Relaxed structures: CuAuO2

In CuAuO2, one Au atom in 8 was replaced by Ge, Cd or Sn. All runs used one cell of 32 atoms, in which the atoms and the lattice relaxed.

CuAuO2 (I4122), relaxed in r2SCAN:
{"group": "I4_122", "cell": {"a": 4.388, "c": 10.619}, "sites": [["Au", "4b", 0, 0, 0.5], ["Cu", "4a", 0, 0, 0], ["O", "8f", 0.2321, 0.25, 0.125]]}

CuAuO2 (I4122), relaxed in PBEsol:
{"group": "I4_122", "cell": {"a": 4.382, "c": 10.529}, "sites": [["Au", "4b", 0, 0, 0.5], ["Cu", "4a", 0, 0, 0], ["O", "8f", 0.2317, 0.25, 0.125]]}

CuAuO2 (I4122), relaxed in HSE06:
{"group": "I4_122", "cell": {"a": 4.438, "c": 10.519}, "sites": [["Au", "4b", 0, 0, 0.5], ["Cu", "4a", 0, 0, 0], ["O", "8f", 0.2387, 0.25, 0.625]]}

Ge substituting for Au in CuAuO2 (I4122), 1 in 8, relaxed in r2SCAN:
{"group": "I222", "cell": {"a": 5.857, "b": 6.846, "c": 20.287}, "sites": [["Au", "2d", 0, 0.5, 0], ["Au", "4i", 0, 0, 0.2419], ["Au", "8k", 0.25, 0.2609, 0.3806], ["Cu", "2a", 0, 0, 0], ["Cu", "2c", 0, 0, 0.5], ["Cu", "4j", 0, 0.5, 0.2587], ["Cu", "8k", 0.2325, 0.2317, 0.6242], ["Ge", "2b", 0, 0.5, 0.5], ["O", "8k", 0.2167, 0.3664, 0.5421], ["O", "8k", 0.2339, 0.4382, 0.1983], ["O", "8k", 0.2388, 0.4913, 0.6745], ["O", "8k", 0.2419, 0.0077, 0.433]]}

Ge substituting for Au in CuAuO2 (I4122), 1 in 8, relaxed in PBEsol:
{"group": "I222", "cell": {"a": 5.858, "b": 6.803, "c": 20.163}, "sites": [["Au", "2d", 0, 0.5, 0], ["Au", "4i", 0, 0, 0.2417], ["Au", "8k", 0.2481, 0.2628, 0.3809], ["Cu", "2a", 0, 0, 0], ["Cu", "2c", 0, 0, 0.5], ["Cu", "4j", 0, 0.5, 0.2583], ["Cu", "8k", 0.2326, 0.2308, 0.6245], ["Ge", "2b", 0, 0.5, 0.5], ["O", "8k", 0.2217, 0.3665, 0.5422], ["O", "8k", 0.2357, 0.4478, 0.1971], ["O", "8k", 0.2385, 0.4891, 0.6744], ["O", "8k", 0.2411, 0.0086, 0.433]]}

Ge substituting for Au in CuAuO2 (I4122), 1 in 8, relaxed in HSE06:
{"group": "I222", "cell": {"a": 5.77, "b": 7.066, "c": 20.352}, "sites": [["Au", "2d", 0, 0.5, 0], ["Au", "4i", 0, 0, 0.2419], ["Au", "8k", 0.2498, 0.253, 0.3806], ["Cu", "2a", 0, 0, 0], ["Cu", "2c", 0, 0, 0.5], ["Cu", "4j", 0, 0.5, 0.2587], ["Cu", "8k", 0.2305, 0.2327, 0.6239], ["Ge", "2b", 0, 0.5, 0.5], ["O", "8k", 0.2137, 0.3653, 0.5417], ["O", "8k", 0.2336, 0.4299, 0.1998], ["O", "8k", 0.2396, 0.4858, 0.3232], ["O", "8k", 0.2412, 0.0115, 0.4351]]}

Cd substituting for Au in CuAuO2 (I4122), 1 in 8, relaxed in r2SCAN:
{"group": "I222", "cell": {"a": 6.172, "b": 6.241, "c": 21.283}, "sites": [["Au", "2b", 0, 0.5, 0.5], ["Au", "4i", 0, 0, 0.2513], ["Au", "8k", 0.2423, 0.2469, 0.1251], ["Cd", "2d", 0, 0.5, 0], ["Cu", "2a", 0, 0, 0], ["Cu", "2c", 0, 0, 0.5], ["Cu", "4j", 0, 0.5, 0.2513], ["Cu", "8k", 0.245, 0.2535, 0.3744], ["O", "8k", 0.0008, 0.2401, 0.4381], ["O", "8k", 0.0042, 0.2601, 0.3136], ["O", "8k", 0.0119, 0.2608, 0.8103], ["O", "8k", 0.0201, 0.2254, 0.9349]]}

Cd substituting for Au in CuAuO2 (I4122), 1 in 8, relaxed in PBEsol:
{"group": "I222", "cell": {"a": 6.169, "b": 6.231, "c": 21.106}, "sites": [["Au", "2b", 0, 0.5, 0.5], ["Au", "4i", 0, 0, 0.2514], ["Au", "8k", 0.2434, 0.2463, 0.1252], ["Cd", "2d", 0, 0.5, 0], ["Cu", "2a", 0, 0, 0], ["Cu", "2c", 0, 0, 0.5], ["Cu", "4j", 0, 0.5, 0.2512], ["Cu", "8k", 0.2458, 0.2546, 0.3744], ["O", "8k", 0.0021, 0.2405, 0.4381], ["O", "8k", 0.0054, 0.26, 0.3135], ["O", "8k", 0.0113, 0.2604, 0.8103], ["O", "8k", 0.0191, 0.2246, 0.9348]]}

Cd substituting for Au in CuAuO2 (I4122), 1 in 8, relaxed in HSE06:
{"group": "I222", "cell": {"a": 6.236, "b": 6.29, "c": 21.203}, "sites": [["Au", "2b", 0, 0.5, 0.5], ["Au", "4i", 0, 0, 0.2528], ["Au", "8k", 0.245, 0.2615, 0.6262], ["Cd", "2d", 0, 0.5, 0], ["Cu", "2a", 0, 0, 0], ["Cu", "2c", 0, 0, 0.5], ["Cu", "4j", 0, 0.5, 0.2519], ["Cu", "8k", 0.2396, 0.2529, 0.8754], ["O", "8k", 0.0091, 0.2272, 0.0659], ["O", "8k", 0.0091, 0.2434, 0.3149], ["O", "8k", 0.0108, 0.2557, 0.5609], ["O", "8k", 0.0211, 0.2442, 0.1917]]}

Sn substituting for Au in CuAuO2 (I4122), 1 in 8, relaxed in r2SCAN:
32
Lattice="4.328 4.328 0.0062 4.4708 -4.4708 0 0.0638 -4.4069 -10.6278" pbc="T T T"
O 3.465 -5.645 -9.267
O 5.552 -3.405 -9.25
O 0.985 -3.166 -9.319
O 3.38 -1.141 -9.25
Cu 4.478 -6.664 -7.957
Au 2.217 -4.421 -8.003
Cu 4.454 -2.25 -7.953
Au 6.687 -4.518 -7.94
O 3.386 -5.656 -6.662
O 5.542 -3.34 -6.656
O 1.098 -3.179 -6.639
O 3.302 -1.227 -6.609
Au 4.434 -4.478 -5.327
Cu 6.619 -2.302 -5.329
Cu 2.215 -2.235 -5.298
Au 4.391 -0.05 -5.3
O 5.611 -3.389 -4.018
O 3.253 -1.158 -3.971
O 7.563 -1.185 -3.987
O 5.569 0.998 -3.964
Au 4.431 -2.303 -2.687
Cu 2.163 -0.07 -2.673
Cu 6.577 -0.094 -2.669
Au 4.335 2.167 -2.624
O 5.525 -3.467 -1.376
O 3.318 -1.168 -1.376
O 5.558 0.919 -1.36
O 7.55 -1.072 -1.307
Cu 4.326 -0.006 0.001
Cu 8.676 -0.028 0.004
Sn 2.519 1.802 0.001
Au 6.631 2.018 0.004

Sn substituting for Au in CuAuO2 (I4122), 1 in 8, relaxed in PBEsol:
32
Lattice="4.3372 4.3372 0.0031 4.4456 -4.4456 0 0.0505 -4.3951 -10.5548" pbc="T T T"
O 3.439 -5.605 -9.207
O 5.519 -3.374 -9.197
O 0.978 -3.202 -9.235
O 3.382 -1.11 -9.185
Cu 4.443 -6.643 -7.896
Au 6.655 -4.475 -7.885
Au 2.197 -4.409 -7.942
Cu 4.436 -2.217 -7.903
O 3.34 -5.615 -6.621
O 5.513 -3.293 -6.617
O 1.1 -3.183 -6.584
O 3.289 -1.209 -6.562
Au 4.406 -4.44 -5.297
Cu 6.592 -2.266 -5.296
Cu 2.2 -2.212 -5.26
Au 4.374 -0.026 -5.259
O 5.589 -3.355 -3.994
O 7.563 -1.166 -3.972
O 3.227 -1.133 -3.94
O 5.549 1.04 -3.935
Au 4.409 -2.276 -2.671
Cu 2.152 -0.057 -2.653
Cu 6.577 -0.063 -2.661
Au 4.343 2.183 -2.615
O 5.489 -3.448 -1.372
O 3.309 -1.14 -1.36
O 7.582 -1.044 -1.321
O 5.539 0.941 -1.35
Cu 4.354 -0.024 -0.001
Cu 8.671 -0.005 0.001
Sn 2.543 1.787 -0.001
Au 6.622 2.045 0.001
